YScGe4 (P2/c)

This crystal was built from YSi2 (I41/amd) by replacing Si by Ge, then replacing 50% of the Y by Sc in an ordered pattern.

Method
Structure relaxed by r2SCAN in our DFT code. Also run on that structure: the hybrid HISS (our DFT code). Relaxed separately: the hybrid HSE06 (our DFT code) and PBEsol (our DFT code).

Computing times, on virtual CPUs of a shared AMD EPYC server
Method | k-points | One run
r2SCAN (our DFT code) | 6×6×6 | 2.1 min on 2 CPUs
r2SCAN (VASP) | 6×6×6 | not given
PBEsol (our DFT code) | 6×6×6 | 1.9 min on 1 CPU
r2SCAN+SOC (our DFT code) | 6×6×6 | 4.3 min on 6 CPUs
HISS (our DFT code) | 6×6×6 | 1.7 min on 12 CPUs
HSE06 (our DFT code) | 6×6×6 | 78 s on 12 CPUs
One run is the wall time to compute the 12-atom cell from scratch, at fixed geometry with those k-points, plus any analysis of its bands, orbitals and charges, which differs between methods.

A machine-learned potential finds that this structure, once disturbed, distorts and gains at least 42 meV per atom. HSE06 tends to make a metal's bands too wide and its moments too large, so a GGA is often nearer to measurement. HISS tends to make a metal's bands too wide and its moments too large, so a GGA is often nearer to measurement. HISS is a doubly range-separated hybrid on PBE, with exact exchange only at middle range. The density of states is a broadened average over interpolated bands, and can be 20% or more from the value at the Fermi level itself.

Structure
The crystal is monoclinic (P2/c). Its primitive cell in fractional coordinates:
a, b, c = 5.458, 5.46, 8.781 Å; α, β, γ = 90°, 108.29°, 90°
Ge 0.9228 0.9996 0.8452
Ge 0.4218 0.4992 0.8452
Ge 0.5772 0.2504 0.6548
Ge 0.0782 0.7508 0.6548
Ge 0.4228 0.2504 0.3452
Ge 0.9218 0.7508 0.3452
Ge 0.5782 0.4992 0.1548
Ge 0.0772 0.9996 0.1548
Sc 0 0.2507 0.5
Sc 0.5 0.9993 0
Y 0.5 0.7506 0.5
Y 0 0.4994 0

Properties
Property | r2SCAN | HSE06 | PBEsol | HISS
Formation energy (eV/atom) | −0.453 | −0.439 | −0.493 | n/a
Volume per atom (Å³) | 20.71 | 20.71 | 20.22 | n/a
Density of states within 0.4 eV of E_F (states/eV per atom) | 0.37 | 0.32 | 0.39 | 0.31

It has no band gap in r2SCAN, and the states at the Fermi level are mainly Ge p, Sc d and Y d. It has none in HISS or HSE06 either. The machine-learned potential MACE-MPA-0 has no result, as it relaxes the crystal to another structure.